Relaxed structures: MgZnO2

Films of MgZnO2 with (11-20) faces were cut to different thicknesses. Each has the bulk's composition, and bare surfaces. Indices refer to the conventional cell of the ordered crystal (R-3m). On the cubic axes of the simpler crystal in which Mg and Zn aren't told apart, (11-20) is of the type {110}. The in-plane lattice was held at the bulk's, and all atoms relaxed.

MgZnO2 (R-3m), relaxed in r2SCAN:
{"group": "R-3m", "cell": {"a": 2.997, "c": 29.328}, "sites": [["Mg", "6c", 0, 0, 0.3746], ["O", "3a", 0, 0, 0], ["O", "3b", 0, 0, 0.5], ["O", "6c", 0, 0, 0.2516], ["Zn", "6c", 0, 0, 0.1244]]}

MgZnO2 (R-3m), relaxed in r2SCAN+D3(BJ)-ATM:
{"group": "R-3m", "cell": {"a": 2.989, "c": 29.251}, "sites": [["Mg", "6c", 0, 0, 0.3746], ["O", "3a", 0, 0, 0], ["O", "3b", 0, 0, 0.5], ["O", "6c", 0, 0, 0.2517], ["Zn", "6c", 0, 0, 0.1244]]}

The (11-20) surface of MgZnO2 (R-3m), 4.5 Å film, relaxed in r2SCAN:
24
Lattice="9.9281 0.0026 0 -0.9062 5.1119 0 0 0 16.0012" pbc="T T F"
O 4.964 0.001 6.545
O 2.259 1.323 6.546
O 6.763 3.791 6.546
Mg 8.557 0.68 6.602
Zn 5.857 1.965 6.581
O -0.453 2.556 6.563
Zn 3.165 3.149 6.581
Mg 0.465 4.434 6.602
O 0 0 8.001
Zn 3.614 0.631 8.001
O 7.258 1.292 8.001
Mg 0.903 1.92 8.001
O 4.511 2.557 8.001
Mg 8.119 3.195 8.001
O 1.764 3.823 8.001
Zn 5.408 4.484 8.001
Mg 8.557 0.68 9.399
Zn 5.857 1.965 9.42
O -0.453 2.556 9.438
Zn 3.165 3.149 9.42
Mg 0.465 4.434 9.399
O 4.964 0.001 9.457
O 2.259 1.323 9.456
O 6.763 3.791 9.456

The (11-20) surface of MgZnO2 (R-3m), 4.5 Å film, relaxed in PBEsol:
24
Lattice="9.926 0 0 -0.9074 5.1183 0 0 0 16.0012" pbc="T T F"
O 4.963 0 6.549
O 2.263 1.324 6.54
O 6.756 3.794 6.54
Mg 8.549 0.679 6.592
Zn 5.853 1.969 6.58
O -0.454 2.559 6.555
Zn 3.165 3.149 6.58
Mg 0.47 4.44 6.592
O 0 0 8.001
Zn 3.612 0.629 8.001
O 7.253 1.293 8.001
Mg 0.903 1.92 8.001
O 4.509 2.559 8.001
Mg 8.116 3.198 8.001
O 1.765 3.825 8.001
Zn 5.406 4.489 8.001
Mg 8.549 0.679 9.409
Zn 5.853 1.969 9.422
O -0.454 2.559 9.447
Zn 3.165 3.149 9.422
Mg 0.47 4.44 9.409
O 4.963 0 9.453
O 2.263 1.324 9.461
O 6.756 3.794 9.461

The (11-20) surface of MgZnO2 (R-3m), 4.5 Å film, relaxed in r2SCAN+D3(BJ)-ATM:
24
Lattice="9.9018 0.0027 0 -0.9038 5.098 0 0 0 16.0012" pbc="T T F"
O 4.951 0.001 6.542
O 2.253 1.319 6.544
O 6.745 3.781 6.544
Mg 8.533 0.677 6.601
Zn 5.841 1.958 6.579
O -0.452 2.549 6.562
Zn 3.157 3.143 6.579
Mg 0.465 4.424 6.601
O 0 0 8.001
Zn 3.604 0.629 8.001
O 7.238 1.288 8.001
Mg 0.9 1.915 8.001
O 4.499 2.55 8.001
Mg 8.098 3.186 8.001
O 1.76 3.813 8.001
Zn 5.394 4.471 8.001
Mg 8.533 0.677 9.4
Zn 5.841 1.958 9.422
O -0.452 2.549 9.439
Zn 3.157 3.143 9.422
Mg 0.465 4.424 9.4
O 4.951 0.001 9.46
O 2.253 1.319 9.458
O 6.745 3.781 9.458

The (11-20) surface of MgZnO2 (R-3m), 6.0 Å film, relaxed in r2SCAN:
32
Lattice="9.9281 0.0026 0 -0.9062 5.1119 0 0 0 17.5017" pbc="T T F"
O 4.964 0.001 6.522
O 2.244 1.291 6.544
O 6.778 3.824 6.544
Mg 8.572 0.686 6.638
O -0.453 2.556 6.582
Mg 0.45 4.429 6.638
Zn 5.874 1.975 6.662
Zn 3.148 3.139 6.662
Zn 3.611 0.62 7.84
Zn 5.411 4.495 7.84
O 0 0 7.941
Mg 0.904 1.904 7.907
Mg 8.118 3.21 7.907
O 7.262 1.301 7.974
O 4.511 2.557 7.996
O 1.76 3.813 7.974
O 4.964 0.001 9.506
O 2.213 1.257 9.527
O 6.809 3.857 9.527
Mg 8.571 0.654 9.595
O -0.453 2.556 9.56
Mg 0.451 4.46 9.595
Zn 5.864 1.939 9.661
Zn 3.157 3.176 9.661
Zn 3.601 0.584 10.84
Zn 5.421 4.531 10.84
O 0 0 10.92
Mg 0.903 1.873 10.863
Mg 8.118 3.241 10.863
O 7.231 1.268 10.958
O 4.511 2.557 10.98
O 1.791 3.847 10.958

The (11-20) surface of MgZnO2 (R-3m), 6.0 Å film, relaxed in PBEsol:
32
Lattice="9.926 0 0 -0.9074 5.1183 0 0 0 17.5017" pbc="T T F"
O 4.963 0 6.52
O 2.246 1.298 6.534
O 6.772 3.821 6.534
Mg 8.565 0.684 6.626
O -0.454 2.559 6.573
Mg 0.453 4.434 6.626
Zn 5.869 1.977 6.666
Zn 3.149 3.142 6.666
Zn 3.608 0.62 7.835
Zn 5.41 4.498 7.835
O 0 0 7.937
Mg 0.905 1.907 7.908
Mg 8.114 3.211 7.908
O 7.258 1.298 7.976
O 4.509 2.559 8.002
O 1.76 3.821 7.976
O 4.963 0 9.499
O 2.214 1.261 9.526
O 6.805 3.857 9.526
Mg 8.567 0.652 9.594
O -0.454 2.559 9.564
Mg 0.451 4.466 9.594
Zn 5.864 1.939 9.666
Zn 3.155 3.18 9.666
Zn 3.603 0.582 10.835
Zn 5.416 4.536 10.835
O 0 0 10.928
Mg 0.907 1.875 10.875
Mg 8.112 3.244 10.875
O 7.226 1.262 10.968
O 4.509 2.559 10.982
O 1.793 3.857 10.968

The (11-20) surface of MgZnO2 (R-3m), 6.0 Å film, relaxed in r2SCAN+D3(BJ)-ATM:
32
Lattice="9.9018 0.0027 0 -0.9038 5.098 0 0 0 17.5017" pbc="T T F"
O 4.951 0.001 6.521
O 2.238 1.288 6.543
O 6.76 3.813 6.543
Mg 8.548 0.682 6.639
O -0.452 2.549 6.582
Mg 0.45 4.419 6.639
Zn 5.857 1.967 6.661
Zn 3.141 3.133 6.661
Zn 3.6 0.619 7.847
Zn 5.398 4.482 7.847
O 0 0 7.945
Mg 0.901 1.9 7.91
Mg 8.097 3.201 7.91
O 7.242 1.298 7.978
O 4.499 2.55 7.999
O 1.756 3.803 7.978
O 4.951 0.001 9.503
O 2.208 1.254 9.524
O 6.79 3.847 9.524
Mg 8.549 0.652 9.591
O -0.452 2.549 9.556
Mg 0.449 4.449 9.591
Zn 5.85 1.933 9.655
Zn 3.148 3.168 9.655
Zn 3.593 0.584 10.841
Zn 5.405 4.516 10.841
O 0 0 10.92
Mg 0.902 1.87 10.862
Mg 8.096 3.231 10.862
O 7.212 1.264 10.959
O 4.499 2.55 10.98
O 1.786 3.837 10.959

The (11-20) surface of MgZnO2 (R-3m), 7.5 Å film, relaxed in r2SCAN:
40
Lattice="9.9281 0.0026 0 -0.9062 5.1119 0 0 0 19.0023" pbc="T T F"
O 4.964 0.001 6.548
Mg 8.565 0.682 6.623
O 2.259 1.311 6.551
Zn 5.863 1.967 6.622
O -0.453 2.556 6.57
Zn 3.159 3.148 6.622
O 6.763 3.804 6.551
Mg 0.457 4.432 6.623
Zn 3.606 0.628 7.92
Mg 0.898 1.912 7.945
Mg 8.124 3.203 7.945
Zn 5.416 4.486 7.92
O 0 0 7.955
O 7.261 1.298 7.985
O 4.511 2.557 8.006
O 1.761 3.816 7.985
O 4.964 0.001 9.501
Mg 8.574 0.646 9.501
O 2.196 1.271 9.501
Zn 5.879 1.927 9.501
O -0.453 2.556 9.501
Zn 3.143 3.188 9.501
O 6.826 3.843 9.501
Mg 0.448 4.469 9.501
O 0 0 11.048
O 7.261 1.298 11.017
O 4.511 2.557 10.996
O 1.761 3.816 11.017
Zn 3.606 0.628 11.083
Mg 0.898 1.912 11.058
Mg 8.124 3.203 11.058
Zn 5.416 4.486 11.083
Mg 8.565 0.682 12.379
Zn 5.863 1.967 12.38
O -0.453 2.556 12.432
Zn 3.159 3.148 12.38
Mg 0.457 4.432 12.379
O 4.964 0.001 12.454
O 2.259 1.311 12.452
O 6.763 3.804 12.452

The (11-20) surface of MgZnO2 (R-3m), 7.5 Å film, relaxed in PBEsol:
40
Lattice="9.926 0 0 -0.9074 5.1183 0 0 0 19.0023" pbc="T T F"
O 2.264 1.317 6.542
O 6.754 3.801 6.542
O 4.963 0 6.551
Mg 8.557 0.68 6.61
Zn 5.857 1.968 6.623
O -0.454 2.559 6.558
Zn 3.162 3.15 6.623
Mg 0.462 4.438 6.61
O 0 0 7.949
Zn 3.604 0.629 7.919
Mg 0.898 1.914 7.941
Mg 8.12 3.204 7.941
Zn 5.414 4.489 7.919
O 7.257 1.296 7.984
O 4.509 2.559 8.012
O 1.762 3.822 7.984
O 4.963 0 9.501
Mg 8.57 0.643 9.501
O 2.198 1.274 9.501
Zn 5.878 1.925 9.501
O -0.454 2.559 9.501
Zn 3.14 3.193 9.501
O 6.821 3.844 9.501
Mg 0.449 4.475 9.501
O 7.257 1.296 11.018
O 4.509 2.559 10.99
O 1.762 3.822 11.018
O 0 0 11.054
Zn 3.604 0.629 11.083
Mg 0.898 1.914 11.061
Mg 8.12 3.204 11.061
Zn 5.414 4.489 11.083
Mg 8.557 0.68 12.392
Zn 5.857 1.968 12.38
O -0.454 2.559 12.444
Zn 3.162 3.15 12.38
Mg 0.462 4.438 12.392
O 4.963 0 12.452
O 2.264 1.317 12.46
O 6.754 3.801 12.46

The (11-20) surface of MgZnO2 (R-3m), 7.5 Å film, relaxed in r2SCAN+D3(BJ)-ATM:
40
Lattice="9.9018 0.0027 0 -0.9038 5.098 0 0 0 19.0023" pbc="T T F"
O 4.951 0.001 6.549
Mg 8.541 0.679 6.626
O 2.253 1.307 6.552
Zn 5.847 1.959 6.623
O -0.452 2.549 6.572
Zn 3.151 3.142 6.623
O 6.745 3.794 6.552
Mg 0.457 4.422 6.626
Zn 3.596 0.627 7.926
Mg 0.895 1.907 7.949
Mg 8.103 3.194 7.949
Zn 5.402 4.474 7.926
O 0 0 7.96
O 7.241 1.294 7.989
O 4.499 2.55 8.009
O 1.757 3.806 7.989
O 4.951 0.001 9.501
Mg 8.553 0.644 9.501
O 2.19 1.267 9.501
Zn 5.864 1.922 9.501
O -0.452 2.549 9.501
Zn 3.134 3.179 9.501
O 6.808 3.833 9.501
Mg 0.445 4.456 9.501
O 0 0 11.043
O 7.241 1.294 11.013
O 4.499 2.55 10.993
O 1.757 3.806 11.013
Zn 3.596 0.627 11.076
Mg 0.895 1.907 11.054
Mg 8.103 3.194 11.054
Zn 5.402 4.474 11.076
Mg 8.541 0.679 12.376
Zn 5.847 1.959 12.379
O -0.452 2.549 12.43
Zn 3.151 3.142 12.379
Mg 0.457 4.422 12.376
O 4.951 0.001 12.453
O 2.253 1.307 12.45
O 6.745 3.794 12.45
